Relaxed structures: Ag9In2Bi

One point defect at a time was put into Ag9In2Bi: Ag vacancy (site 1 of 4); Ag vacancy (site 2 of 4); C interstitial. The perfect cell has 24 atoms. Its lattice was held, and the atoms relaxed.

Ag9In2Bi (P4/mmm), relaxed in r2SCAN:
{"group": "P4/mmm", "cell": {"a": 4.221, "c": 12.827}, "sites": [["Ag", "1a", 0, 0, 0], ["Ag", "2e", 0, 0.5, 0.5], ["Ag", "2g", 0, 0, 0.3397], ["Ag", "4i", 0, 0.5, 0.1782], ["Bi", "1c", 0.5, 0.5, 0], ["In", "2h", 0.5, 0.5, 0.3372]]}

Ag9In2Bi (P4/mmm), relaxed in PBEsol:
{"group": "P4/mmm", "cell": {"a": 4.174, "c": 12.654}, "sites": [["Ag", "1a", 0, 0, 0], ["Ag", "2e", 0, 0.5, 0.5], ["Ag", "2g", 0, 0, 0.3397], ["Ag", "4i", 0, 0.5, 0.1775], ["Bi", "1c", 0.5, 0.5, 0], ["In", "2h", 0.5, 0.5, 0.337]]}

Ag9In2Bi (P4/mmm), relaxed in r2SCAN+D4:
{"group": "P4/mmm", "cell": {"a": 4.197, "c": 12.775}, "sites": [["Ag", "1a", 0, 0, 0], ["Ag", "2e", 0, 0.5, 0.5], ["Ag", "2g", 0, 0, 0.3395], ["Ag", "4i", 0, 0.5, 0.1779], ["Bi", "1c", 0.5, 0.5, 0], ["In", "2h", 0.5, 0.5, 0.3372]]}

A neutral Ag vacancy (site 1 of 4) in Ag9In2Bi (P4/mmm), 24-atom cell, relaxed in r2SCAN:
{"group": "I4/mmm", "cell": {"a": 5.97, "c": 25.654}, "sites": [["Ag", "2b", 0, 0, 0.5], ["Ag", "4e", 0, 0, 0.1687], ["Ag", "4e", 0, 0, 0.33], ["Ag", "8f", 0.25, 0.25, 0.25], ["Ag", "16m", 0.2496, 0.2496, 0.0879], ["Bi", "4c", 0, 0.5, 0], ["In", "8g", 0, 0.5, 0.1677]]}

A neutral Ag vacancy (site 1 of 4) in Ag9In2Bi (P4/mmm), 24-atom cell, relaxed in PBEsol:
{"group": "I4/mmm", "cell": {"a": 5.903, "c": 25.307}, "sites": [["Ag", "2b", 0, 0, 0.5], ["Ag", "4e", 0, 0, 0.1687], ["Ag", "4e", 0, 0, 0.3299], ["Ag", "8f", 0.25, 0.25, 0.25], ["Ag", "16m", 0.2499, 0.2499, 0.0878], ["Bi", "4c", 0, 0.5, 0], ["In", "8g", 0, 0.5, 0.1677]]}

A neutral Ag vacancy (site 1 of 4) in Ag9In2Bi (P4/mmm), 24-atom cell, relaxed in r2SCAN+D4:
{"group": "I4/mmm", "cell": {"a": 5.936, "c": 25.55}, "sites": [["Ag", "2b", 0, 0, 0.5], ["Ag", "4e", 0, 0, 0.1687], ["Ag", "4e", 0, 0, 0.3302], ["Ag", "8f", 0.25, 0.25, 0.25], ["Ag", "16m", 0.2492, 0.2492, 0.0877], ["Bi", "4c", 0, 0.5, 0], ["In", "8g", 0, 0.5, 0.1677]]}

A neutral Ag vacancy (site 2 of 4) in Ag9In2Bi (P4/mmm), 24-atom cell, relaxed in r2SCAN:
{"group": "Fmmm", "cell": {"a": 8.442, "b": 8.442, "c": 25.654}, "sites": [["Ag", "4b", 0, 0, 0.5], ["Ag", "8d", 0.25, 0, 0.25], ["Ag", "8e", 0.25, 0.25, 0], ["Ag", "8i", 0, 0, 0.1591], ["Ag", "8i", 0, 0, 0.3396], ["Ag", "16j", 0.25, 0.25, 0.1604], ["Ag", "16n", 0.2492, 0, 0.4205], ["Bi", "8c", 0, 0.25, 0.25], ["In", "16m", 0, 0.2447, 0.0786]]}

A neutral Ag vacancy (site 2 of 4) in Ag9In2Bi (P4/mmm), 24-atom cell, relaxed in PBEsol:
{"group": "Fmmm", "cell": {"a": 8.349, "b": 8.349, "c": 25.307}, "sites": [["Ag", "4b", 0, 0, 0.5], ["Ag", "8d", 0.25, 0, 0.25], ["Ag", "8e", 0.25, 0.25, 0], ["Ag", "8i", 0, 0, 0.1597], ["Ag", "8i", 0, 0, 0.3392], ["Ag", "16j", 0.25, 0.25, 0.1606], ["Ag", "16n", 0.249, 0, 0.4206], ["Bi", "8c", 0, 0.25, 0.25], ["In", "16m", 0, 0.2441, 0.0788]]}

A neutral Ag vacancy (site 2 of 4) in Ag9In2Bi (P4/mmm), 24-atom cell, relaxed in r2SCAN+D4:
{"group": "Fmmm", "cell": {"a": 8.395, "b": 8.395, "c": 25.55}, "sites": [["Ag", "4b", 0, 0, 0.5], ["Ag", "8d", 0.25, 0, 0.25], ["Ag", "8e", 0.25, 0.25, 0], ["Ag", "8i", 0, 0, 0.1594], ["Ag", "8i", 0, 0, 0.3396], ["Ag", "16j", 0.25, 0.25, 0.1605], ["Ag", "16n", 0.2496, 0, 0.4205], ["Bi", "8c", 0, 0.25, 0.25], ["In", "16m", 0, 0.2445, 0.0785]]}

A neutral C interstitial in Ag9In2Bi (P4/mmm), 24-atom cell, relaxed in r2SCAN:
25
Lattice="-4.2212 4.2212 0 -4.2212 -4.2212 0 4.2212 0 12.8271" pbc="T T T"
Bi -2.129 -2.102 0.063
Ag -4.251 0.009 0.086
Ag -0.029 0.008 0.086
Bi -2.151 2.119 0.063
Ag -4.251 -2.102 2.309
Ag -6.361 0.008 2.291
Ag -2.14 0.008 2.291
Ag -4.251 2.119 2.302
In -2.148 -2.102 4.316
Ag -4.251 0.008 4.323
Ag -0.029 0.009 4.323
In -2.132 2.119 4.316
Ag -0.029 -2.102 6.299
Ag -2.14 0.008 6.395
Ag 2.081 0.008 6.395
Ag -0.029 2.119 6.355
In -2.245 -2.102 8.523
Ag -4.251 -0.102 8.497
Ag -0.029 0.119 8.497
In -2.035 2.119 8.523
C -0.029 -2.102 8.563
Ag -2.14 0.008 10.61
Ag 2.081 0.008 10.61
Ag -0.029 2.119 10.648
Ag -0.029 -2.102 10.782

A neutral C interstitial in Ag9In2Bi (P4/mmm), 24-atom cell, relaxed in PBEsol:
25
Lattice="-4.1743 4.1743 0 -4.1743 -4.1743 0 4.1743 0 12.6535" pbc="T T T"
Bi -2.105 -2.079 0.062
Ag -4.203 0.008 0.079
Ag -0.029 0.009 0.079
Bi -2.127 2.095 0.062
Ag -4.203 -2.079 2.272
Ag -6.291 0.008 2.253
Ag -2.116 0.008 2.253
Ag -4.203 2.095 2.264
In -2.122 -2.079 4.255
Ag -4.203 0.009 4.269
Ag -0.029 0.007 4.269
In -2.11 2.095 4.255
Ag -0.029 -2.079 6.23
Ag -2.116 0.008 6.314
Ag 2.058 0.008 6.314
Ag -0.029 2.095 6.27
In -2.239 -2.079 8.412
C -0.029 -2.079 8.447
Ag -4.203 -0.081 8.38
Ag -0.029 0.098 8.38
In -1.993 2.095 8.412
Ag -2.116 0.008 10.469
Ag 2.058 0.008 10.469
Ag -0.029 2.095 10.513
Ag -0.029 -2.079 10.623

A neutral C interstitial in Ag9In2Bi (P4/mmm), 24-atom cell, relaxed in r2SCAN+D4:
25
Lattice="-4.1973 4.1973 0 -4.1973 -4.1973 0 4.1973 0 12.775" pbc="T T T"
Bi -2.117 -2.09 0.063
Ag -4.227 0.01 0.083
Ag -0.029 0.007 0.083
Bi -2.138 2.107 0.063
Ag -4.227 -2.09 2.296
Ag -6.325 0.008 2.279
Ag -2.128 0.008 2.279
Ag -4.227 2.107 2.29
In -2.135 -2.09 4.299
Ag -4.227 0.008 4.305
Ag -0.029 0.009 4.305
In -2.121 2.107 4.299
Ag -0.029 -2.09 6.274
Ag -0.029 2.107 6.328
Ag -2.128 0.008 6.372
Ag 2.069 0.008 6.372
In -2.237 -2.09 8.488
C -0.029 -2.09 8.529
Ag -4.227 -0.102 8.465
Ag -0.029 0.119 8.465
In -2.019 2.107 8.488
Ag -2.128 0.008 10.567
Ag 2.069 0.008 10.567
Ag -0.029 2.107 10.609
Ag -0.029 -2.09 10.74
